Relaxed structures: PtPdNi2Si4

Biaxial strain was applied to PtPdNi2Si4 in the (010) plane. Positive strain is tensile. Indices refer to the conventional cell of the ordered crystal (Pm). The atoms and the rest of the lattice relaxed, so that the only stress is the imposed one.

PtPdNi2Si4 (Pm), -1.2% biaxial strain in the (010) plane, relaxed in PBE (VASP):
{"group": "Pm", "cell": {"a": 5.339, "b": 3.507, "c": 5.836, "beta": 90.43}, "sites": [["Ni", "1a", 0.5069, 0, 0.3104], ["Ni", "1b", 0.4928, 0.5, 0.6892], ["Pd", "1b", 0.9958, 0.5, 0.8041], ["Pt", "1a", 0.0032, 0, 0.1965], ["Si", "1a", 0.2028, 0, 0.583], ["Si", "1a", 0.6591, 0, 0.9154], ["Si", "1b", 0.3394, 0.5, 0.0838], ["Si", "1b", 0.7999, 0.5, 0.4176]]}

PtPdNi2Si4 (Pm), -2.4% biaxial strain in the (010) plane, relaxed in PBE (VASP):
{"group": "Pm", "cell": {"a": 5.274, "b": 3.569, "c": 5.765, "beta": 90.43}, "sites": [["Ni", "1a", 0.5077, 0, 0.31], ["Ni", "1b", 0.4916, 0.5, 0.689], ["Pd", "1b", 0.9946, 0.5, 0.8051], ["Pt", "1a", 0.0043, 0, 0.1965], ["Si", "1a", 0.203, 0, 0.588], ["Si", "1a", 0.6574, 0, 0.911], ["Si", "1b", 0.3416, 0.5, 0.0873], ["Si", "1b", 0.7998, 0.5, 0.4133]]}

PtPdNi2Si4 (Pm), -3.6% biaxial strain in the (010) plane, relaxed in PBE (VASP):
{"group": "Pm", "cell": {"a": 5.209, "b": 3.622, "c": 5.694, "beta": 90.43}, "sites": [["Ni", "1a", 0.5086, 0, 0.3097], ["Ni", "1b", 0.4904, 0.5, 0.6888], ["Pd", "1b", 0.9934, 0.5, 0.8059], ["Pt", "1a", 0.0054, 0, 0.1963], ["Si", "1a", 0.2028, 0, 0.5926], ["Si", "1a", 0.6561, 0, 0.9064], ["Si", "1b", 0.3433, 0.5, 0.091], ["Si", "1b", 0.8, 0.5, 0.4092]]}

PtPdNi2Si4 (Pm), -3.6% biaxial strain in the (010) plane, other dimensions held, relaxed in PBE (VASP):
{"group": "Pm", "cell": {"a": 5.209, "b": 3.448, "c": 5.694, "beta": 90.43}, "sites": [["Ni", "1a", 0.5101, 0, 0.314], ["Ni", "1b", 0.4893, 0.5, 0.6858], ["Pd", "1b", 0.9924, 0.5, 0.8065], ["Pt", "1a", 0.0069, 0, 0.1938], ["Si", "1a", 0.1998, 0, 0.5852], ["Si", "1a", 0.6548, 0, 0.9123], ["Si", "1b", 0.3448, 0.5, 0.0856], ["Si", "1b", 0.802, 0.5, 0.4168]]}
